Relaxed structures: BaAgAuSnSe4

One point defect at a time was put into BaAgAuSnSe4: Ag vacancy; Sn vacancy; Ag interstitial. The perfect cell has 32 atoms. Its lattice was held, and the atoms relaxed.

BaAgAuSnSe4 (C2), relaxed in r2SCAN:
{"group": "C2", "cell": {"a": 10.259, "b": 8.515, "c": 7.022, "beta": 130.12}, "sites": [["Ag", "2a", 0, 0.9952, 0], ["Au", "2a", 0, 0.6554, 0], ["Ba", "2b", 0, 0.326, 0.5], ["Se", "4c", 0.1842, 0.653, 0.8908], ["Se", "4c", 0.1861, 0.0048, 0.4733], ["Sn", "2b", 0, 0.8275, 0.5]]}

BaAgAuSnSe4 (C2), relaxed in r2SCAN+rVV10:
{"group": "C2", "cell": {"a": 10.159, "b": 8.413, "c": 7.006, "beta": 130.7}, "sites": [["Ag", "2a", 0, 0.9963, 0], ["Au", "2a", 0, 0.6546, 0], ["Ba", "2b", 0, 0.3259, 0.5], ["Se", "4c", 0.189, 0.6526, 0.8961], ["Se", "4c", 0.1906, 0.0053, 0.4786], ["Sn", "2b", 0, 0.8272, 0.5]]}

A neutral Ag vacancy in BaAgAuSnSe4 (C2), 32-atom cell, relaxed in r2SCAN:
31
Lattice="-10.2582 0 0.1143 -1.3294 0 -10.7251 4.4644 -8.5148 -5.4197" pbc="T T T"
Ba 0.882 -5.677 -13.472
Sn -4.219 -5.795 -13.442
Se -1.065 -8.423 -13.253
Se 3.061 -8.332 -13.274
Se -6.261 -4.302 -13.157
Se -4.024 -7.339 -11.382
Se -9.268 -2.83 -11.344
Ag -1.329 -8.428 -10.725
Au -6.458 -7.67 -10.668
Ag -6.458 -4.603 -10.668
Au -1.329 -2.783 -10.725
Se 1.365 -7.339 -10.068
Se -3.649 -2.83 -9.992
Se -1.594 -8.423 -8.198
Se -5.72 -8.332 -8.176
Se -6.656 -4.302 -8.179
Ba -8.659 -1.501 -8.102
Sn 1.561 -5.795 -8.009
Ba -3.541 -5.677 -7.978
Se -0.431 -4.226 -7.908
Sn -3.439 -1.354 -7.884
Se 1.731 -7.232 -5.89
Se -3.404 -2.913 -5.832
Au -0.665 -7.193 -5.363
Ag -0.665 -4.276 -5.363
Au -5.794 -2.857 -5.305
Se -3.06 -7.232 -4.835
Se -8.183 -2.913 -4.779
Se -0.898 -4.226 -2.817
Sn -8.148 -1.354 -2.727
Ba -2.929 -1.501 -2.509

A neutral Ag vacancy in BaAgAuSnSe4 (C2), 32-atom cell, relaxed in PBEsol:
31
Lattice="-10.0837 0 0.2166 -1.1966 0 -10.4482 4.4435 -8.3978 -5.3324" pbc="T T T"
Sn -4.007 -5.715 -13.079
Ba 0.994 -5.596 -13.12
Se -0.962 -8.278 -12.957
Se 3.179 -8.164 -13.008
Se -6.053 -4.213 -12.809
Se -3.793 -7.264 -11.02
Se -8.945 -2.835 -10.903
Ag -1.197 -8.319 -10.448
Au -1.197 -2.828 -10.448
Au -6.238 -7.588 -10.34
Ag -6.238 -4.518 -10.34
Se 1.4 -7.264 -9.876
Se -3.532 -2.835 -9.777
Se -1.431 -8.278 -7.939
Se -5.572 -8.164 -7.889
Se -6.424 -4.213 -7.871
Sn 1.614 -5.715 -7.818
Ba -3.387 -5.596 -7.776
Ba -8.426 -1.474 -7.792
Se -0.377 -4.129 -7.739
Sn -3.3 -1.325 -7.69
Se 1.799 -7.165 -5.707
Se -3.251 -2.885 -5.632
Au -0.598 -7.112 -5.224
Ag -0.598 -4.221 -5.224
Au -5.64 -2.818 -5.116
Se -2.995 -7.165 -4.741
Se -8.029 -2.885 -4.599
Se -0.82 -4.129 -2.71
Sn -7.98 -1.325 -2.542
Ba -2.855 -1.474 -2.44

A neutral Ag vacancy in BaAgAuSnSe4 (C2), 32-atom cell, relaxed in r2SCAN+rVV10:
31
Lattice="-10.1567 0 0.1975 -1.2278 0 -10.6007 4.4644 -8.4133 -5.3991" pbc="T T T"
Sn -4.068 -5.719 -13.267
Ba 0.981 -5.617 -13.318
Se 3.15 -8.23 -13.194
Se -0.974 -8.327 -13.132
Se -6.109 -4.233 -12.994
Se -3.866 -7.234 -11.191
Se -9.05 -2.816 -11.103
Ag -1.228 -8.333 -10.601
Au -1.228 -2.768 -10.601
Au -6.306 -7.578 -10.502
Ag -6.306 -4.537 -10.502
Se 1.411 -7.234 -10.011
Se -3.562 -2.816 -9.901
Se -1.481 -8.327 -8.069
Se -5.605 -8.23 -8.007
Se -6.503 -4.233 -8.01
Sn 1.612 -5.719 -7.935
Ba -3.437 -5.617 -7.883
Ba -8.507 -1.478 -7.928
Se -0.384 -4.164 -7.847
Sn -3.346 -1.348 -7.797
Se 1.788 -7.153 -5.821
Se -3.3 -2.882 -5.732
Au -0.614 -7.112 -5.3
Ag -0.614 -4.214 -5.3
Au -5.692 -2.83 -5.202
Se -3.016 -7.153 -4.78
Se -8.085 -2.882 -4.672
Se -0.844 -4.164 -2.754
Sn -8.038 -1.348 -2.606
Ba -2.878 -1.478 -2.475

A neutral Sn vacancy in BaAgAuSnSe4 (C2), 32-atom cell, spin-polarized, relaxed in r2SCAN:
31
Lattice="-10.2582 0 0.1143 -1.3294 0 -10.7251 4.4644 -8.5148 -5.4197" pbc="T T T"
Se 2.928 -8.503 -13.595
Ba 0.903 -5.743 -13.435
Se -1.122 -8.503 -13.275
Se -2.221 -4.362 -13.282
Se -3.933 -7.014 -11.256
Se -9.26 -2.98 -11.232
Au -1.446 -3.01 -10.983
Ag -6.48 -4.319 -10.917
Au -6.249 -7.123 -10.558
Ag -11.293 -0.073 -10.555
Se 1.566 -7.196 -10.153
Se -3.771 -2.991 -10.132
Se -6.678 -4.122 -8.271
Se -1.525 -8.503 -8.239
Sn 1.568 -5.66 -8.072
Ba -3.562 -5.765 -8.015
Sn -3.562 -1.514 -8.015
Ba -8.691 -1.242 -7.958
Se -5.598 -8.503 -7.791
Se -0.445 -4.122 -7.76
Se 1.569 -7.196 -5.992
Se -3.353 -2.991 -5.898
Au -0.875 -7.123 -5.473
Ag -6.088 -0.073 -5.361
Ag -0.643 -4.319 -5.113
Au -5.677 -3.01 -5.048
Se -3.19 -7.014 -4.774
Se -8.121 -2.98 -4.684
Se -4.902 -4.362 -2.749
Ba -2.897 -1.66 -2.653
Sn -8.026 -1.49 -2.596

A neutral Sn vacancy in BaAgAuSnSe4 (C2), 32-atom cell, spin-polarized, relaxed in PBEsol:
31
Lattice="-10.0837 0 0.2166 -1.1966 0 -10.4482 4.4435 -8.3978 -5.3324" pbc="T T T"
Se 3.045 -8.342 -13.266
Ba 1.025 -5.649 -13.114
Se -0.995 -8.342 -12.963
Se -2.063 -4.359 -12.854
Se -3.658 -6.83 -10.996
Se -8.871 -2.982 -10.805
Au -1.248 -3.011 -10.67
Ag -6.234 -4.246 -10.609
Au -5.95 -7.011 -10.218
Ag -10.961 -0.081 -10.192
Se 1.68 -7.114 -9.963
Se -3.601 -2.998 -9.884
Se -1.374 -8.377 -7.954
Se -6.434 -4.014 -7.966
Sn 1.623 -5.57 -7.89
Ba -3.418 -5.709 -7.782
Sn -3.418 -1.488 -7.782
Ba -8.46 -1.196 -7.674
Se -5.463 -8.377 -7.61
Se -0.403 -4.014 -7.598
Se 1.567 -7.114 -5.817
Se -3.235 -2.998 -5.68
Au -0.887 -7.011 -5.346
Ag -5.96 -0.081 -5.155
Ag -0.603 -4.246 -4.955
Au -5.588 -3.011 -4.894
Se -3.178 -6.83 -4.568
Se -8.049 -2.982 -4.542
Se -4.774 -4.359 -2.71
Ba -2.82 -1.665 -2.558
Sn -7.862 -1.492 -2.45

A neutral Sn vacancy in BaAgAuSnSe4 (C2), 32-atom cell, spin-polarized, relaxed in r2SCAN+rVV10 (doubtful):
31
Lattice="-10.1567 0 0.1975 -1.2278 0 -10.6007 4.4644 -8.4133 -5.3991" pbc="T T T"
Se 3.029 -8.375 -13.455
Ba 1.004 -5.669 -13.3
Se -1.02 -8.375 -13.145
Se -2.091 -4.328 -13.089
Se -3.806 -6.885 -11.132
Se -9.031 -2.953 -11.005
Au -1.318 -2.985 -10.823
Ag -6.266 -4.295 -10.747
Au -6.098 -7.086 -10.368
Ag -11.082 -0.036 -10.361
Se 1.595 -7.127 -10.081
Se -3.66 -2.953 -10.01
Se -1.419 -8.395 -8.088
Se -6.522 -4.067 -8.09
Sn 1.618 -5.603 -8
Ba -3.46 -5.704 -7.901
Sn -3.46 -1.476 -7.901
Ba -8.538 -1.22 -7.802
Se -5.501 -8.395 -7.714
Se -0.398 -4.067 -7.712
Se 1.642 -7.127 -5.919
Se -3.26 -2.953 -5.792
Au -0.822 -7.086 -5.435
Ag -5.994 -0.036 -5.243
Ag -0.654 -4.295 -5.055
Au -5.602 -2.985 -4.98
Se -3.115 -6.885 -4.671
Se -8.046 -2.953 -4.6
Se -4.829 -4.328 -2.714
Ba -2.846 -1.636 -2.601
Sn -7.924 -1.481 -2.502

A neutral Ag interstitial in BaAgAuSnSe4 (C2), 32-atom cell, relaxed in r2SCAN:
33
Lattice="-10.2582 0 0.1143 -1.3294 0 -10.7251 4.4644 -8.5148 -5.4197" pbc="T T T"
Se 2.936 -8.213 -13.771
Sn -4.179 -5.737 -13.31
Ba 0.735 -5.737 -13.26
Se -1.169 -8.505 -13.25
Se -6.251 -4.253 -13.175
Se -4.118 -7.241 -11.237
Se -9.236 -2.909 -11.169
Au -6.519 -7.188 -10.695
Au -1.38 -2.901 -10.73
Ag -6.489 -4.29 -10.647
Se 1.374 -7.219 -10.158
Se -3.765 -2.929 -10.155
Se -1.513 -8.505 -8.181
Ba -3.542 -5.712 -8.123
Sn 1.546 -5.7 -8.078
Se -6.674 -4.205 -8.117
Se -5.573 -8.475 -7.953
Sn -3.488 -1.447 -7.982
Se -0.485 -4.185 -7.919
Ba -8.725 -1.45 -7.938
Se 1.767 -7.151 -5.969
Se -3.474 -3.101 -5.862
Ag -0.761 -4.28 -5.373
Au -0.606 -7.15 -5.345
Au -5.863 -3.07 -5.316
Ag -5.801 -0.163 -5.303
Ag -5.562 -5.819 -4.813
Se -2.983 -7.2 -4.72
Se -8.231 -3.012 -4.657
Se -0.876 -4.181 -2.81
Sn -8.015 -1.487 -2.592
Ba -2.896 -1.487 -2.633
Ag -0.043 -0.042 -0.132

A neutral Ag interstitial in BaAgAuSnSe4 (C2), 32-atom cell, relaxed in PBEsol:
33
Lattice="-10.0837 0 0.2166 -1.1966 0 -10.4482 4.4435 -8.3978 -5.3324" pbc="T T T"
Se 3.028 -8.181 -13.323
Sn -4.008 -5.702 -12.974
Se -1.093 -8.333 -12.919
Ba 0.828 -5.64 -12.883
Se -3.892 -7.193 -10.858
Se -8.906 -2.901 -10.731
Ag -6.277 -4.299 -10.459
Au -1.228 -2.914 -10.437
Au -6.29 -7.147 -10.314
Ag -11.103 -0.108 -10.253
Se 1.415 -7.176 -9.935
Se -3.633 -2.926 -9.906
Se -1.362 -8.33 -7.871
Sn 1.61 -5.583 -7.896
Se -6.42 -4.076 -7.934
Ba -3.416 -5.637 -7.83
Sn -3.43 -1.4 -7.801
Se -5.436 -8.318 -7.662
Se -0.454 -4.081 -7.716
Ba -8.506 -1.446 -7.623
Se 1.974 -7.023 -5.763
Se -3.293 -2.96 -5.713
Au -5.721 -2.992 -5.268
Au -0.425 -7.022 -5.189
Ag -0.654 -4.184 -5.194
Ag -5.658 -0.137 -5.066
Se -2.855 -7.147 -4.69
Ag -5.685 -5.753 -4.722
Se -8.06 -3.01 -4.501
Se -0.844 -4.076 -2.671
Se -4.917 -4.212 -2.54
Ba -2.827 -1.448 -2.537
Sn -7.845 -1.461 -2.438

A neutral Ag interstitial in BaAgAuSnSe4 (C2), 32-atom cell, relaxed in r2SCAN+rVV10:
33
Lattice="-10.1567 0 0.1975 -1.2278 0 -10.6007 4.4644 -8.4133 -5.3991" pbc="T T T"
Se 3.019 -8.238 -13.52
Sn -4.043 -5.678 -13.153
Se -1.072 -8.382 -13.133
Ba 0.872 -5.666 -13.137
Se -6.138 -4.217 -13.057
Se -3.946 -7.178 -11.064
Se -9.009 -2.896 -10.942
Au -1.259 -2.91 -10.59
Ag -1.231 -0.082 -10.644
Au -6.343 -7.134 -10.502
Ag -6.354 -4.257 -10.512
Se 1.436 -7.161 -10.078
Se -3.657 -2.908 -10.026
Se -1.404 -8.384 -8.034
Ba -3.419 -5.662 -7.999
Sn 1.611 -5.641 -7.995
Se -6.49 -4.156 -7.964
Sn -3.443 -1.435 -7.891
Se -5.479 -8.353 -7.775
Se -0.428 -4.129 -7.84
Ba -8.566 -1.456 -7.773
Se 1.832 -7.077 -5.858
Se -3.356 -2.995 -5.797
Au -0.57 -7.062 -5.291
Ag -0.667 -4.202 -5.296
Au -5.755 -2.943 -5.238
Ag -5.706 -0.081 -5.188
Ag -5.579 -5.711 -4.933
Se -2.971 -7.116 -4.706
Se -8.123 -2.954 -4.561
Se -0.832 -4.112 -2.744
Ba -2.852 -1.467 -2.584
Sn -7.915 -1.457 -2.477
